Relaxed structures: TiTaC2

One point defect at a time was put into TiTaC2: C vacancy (next to 2 Ta and 4 Ti); Ti vacancy; Ta vacancy. The perfect cell has 32 atoms. Its lattice was held, and the atoms relaxed.

A neutral C vacancy (next to 2 Ta and 4 Ti) in TiTaC2 (Pmm2), 32-atom cell, relaxed in PBE (VASP):
{"group": "Fmm2", "cell": {"a": 11.252, "b": 12.181, "c": 10.556}, "sites": [["C", "4a", 0, 0, 0.1941], ["C", "8b", 0.25, 0.25, 0.1914], ["C", "8c", 0, 0.1235, 0.4412], ["C", "8c", 0, 0.1268, 0.94], ["C", "8c", 0, 0.2458, 0.6946], ["C", "8d", 0.2351, 0, 0.6937], ["C", "16e", 0.2485, 0.1242, 0.9415], ["Ta", "8d", 0.1223, 0, 0.3583], ["Ta", "8d", 0.1297, 0, 0.8629], ["Ta", "16e", 0.1241, 0.25, 0.3572], ["Ti", "16e", 0.1225, 0.1232, 0.1094], ["Ti", "16e", 0.1331, 0.1345, 0.607]]}

A neutral Ti vacancy in TiTaC2 (Pmm2), 32-atom cell, relaxed in PBE (VASP):
{"group": "Fmm2", "cell": {"a": 11.252, "b": 12.181, "c": 10.556}, "sites": [["C", "8d", 0.1251, 0, 0.9361], ["C", "8d", 0.1294, 0, 0.4291], ["C", "16e", 0.123, 0.249, 0.9413], ["C", "16e", 0.1235, 0.126, 0.1943], ["C", "16e", 0.1299, 0.1362, 0.6981], ["Ta", "8c", 0, 0.1209, 0.3596], ["Ta", "8c", 0, 0.1271, 0.8531], ["Ta", "16e", 0.2499, 0.1254, 0.8584], ["Ti", "4a", 0, 0, 0.108], ["Ti", "8b", 0.25, 0.25, 0.1103], ["Ti", "8c", 0, 0.2485, 0.6116], ["Ti", "8d", 0.214, 0, 0.6126]]}

A neutral Ta vacancy in TiTaC2 (Pmm2), 32-atom cell, relaxed in PBE (VASP):
{"group": "Fmm2", "cell": {"a": 11.252, "b": 12.181, "c": 10.556}, "sites": [["C", "8d", 0.1279, 0, 0.8186], ["C", "8d", 0.1304, 0, 0.305], ["C", "16e", 0.1222, 0.2485, 0.8196], ["C", "16e", 0.1244, 0.1237, 0.0632], ["C", "16e", 0.1301, 0.135, 0.5738], ["Ta", "4a", 0, 0, 0.981], ["Ta", "8b", 0.25, 0.25, 0.4809], ["Ta", "8c", 0, 0.2479, 0.486], ["Ta", "8d", 0.2244, 0, 0.4825], ["Ti", "8c", 0, 0.1188, 0.2407], ["Ti", "8c", 0, 0.1242, 0.7304], ["Ti", "16e", 0.248, 0.1259, 0.7335]]}
